Relaxed structures: TiMoSi4

Biaxial strain was applied to TiMoSi4 in the (001) plane. Positive strain is tensile. Indices refer to the conventional cell of the ordered crystal (Amm2). The atoms and the rest of the lattice relaxed, so that the only stress is the imposed one.

TiMoSi4 (Amm2), unstable to distortion according to a learned potential, relaxed in PBE (VASP):
{"group": "Amm2", "cell": {"a": 3.564, "b": 3.485, "c": 13.812}, "sites": [["Mo", "2b", 0.5, 0, 0.1108], ["Si", "2a", 0, 0, 0.2507], ["Si", "2a", 0, 0, 0.5553], ["Si", "2b", 0.5, 0, 0.4371], ["Si", "2b", 0.5, 0, 0.7536], ["Ti", "2a", 0, 0, 0.8926]]}

TiMoSi4 (Amm2), +1% biaxial strain in the (001) plane, relaxed in PBE (VASP):
{"group": "Amm2", "cell": {"a": 3.599, "b": 3.52, "c": 13.601}, "sites": [["Mo", "2b", 0.5, 0, 0.1092], ["Si", "2a", 0, 0, 0.2501], ["Si", "2a", 0, 0, 0.5566], ["Si", "2b", 0.5, 0, 0.4368], ["Si", "2b", 0.5, 0, 0.7534], ["Ti", "2a", 0, 0, 0.8939]]}

TiMoSi4 (Amm2), +2% biaxial strain in the (001) plane, relaxed in PBE (VASP):
{"group": "Amm2", "cell": {"a": 3.635, "b": 3.555, "c": 13.39}, "sites": [["Mo", "2b", 0.5, 0, 0.1075], ["Si", "2a", 0, 0, 0.2494], ["Si", "2a", 0, 0, 0.5581], ["Si", "2b", 0.5, 0, 0.4369], ["Si", "2b", 0.5, 0, 0.7529], ["Ti", "2a", 0, 0, 0.8952]]}

TiMoSi4 (Amm2), +3% biaxial strain in the (001) plane, relaxed in PBE (VASP):
{"group": "Amm2", "cell": {"a": 3.671, "b": 3.59, "c": 13.211}, "sites": [["Mo", "2b", 0.5, 0, 0.1062], ["Si", "2a", 0, 0, 0.2487], ["Si", "2a", 0, 0, 0.5596], ["Si", "2b", 0.5, 0, 0.4371], ["Si", "2b", 0.5, 0, 0.7523], ["Ti", "2a", 0, 0, 0.8962]]}

TiMoSi4 (Amm2), +3% biaxial strain in the (001) plane, other dimensions held, relaxed in PBE (VASP):
{"group": "Amm2", "cell": {"a": 3.671, "b": 3.59, "c": 13.812}, "sites": [["Mo", "2b", 0.5, 0, 0.11], ["Si", "2a", 0, 0, 0.2492], ["Si", "2a", 0, 0, 0.557], ["Si", "2b", 0.5, 0, 0.439], ["Si", "2b", 0.5, 0, 0.7523], ["Ti", "2a", 0, 0, 0.8925]]}
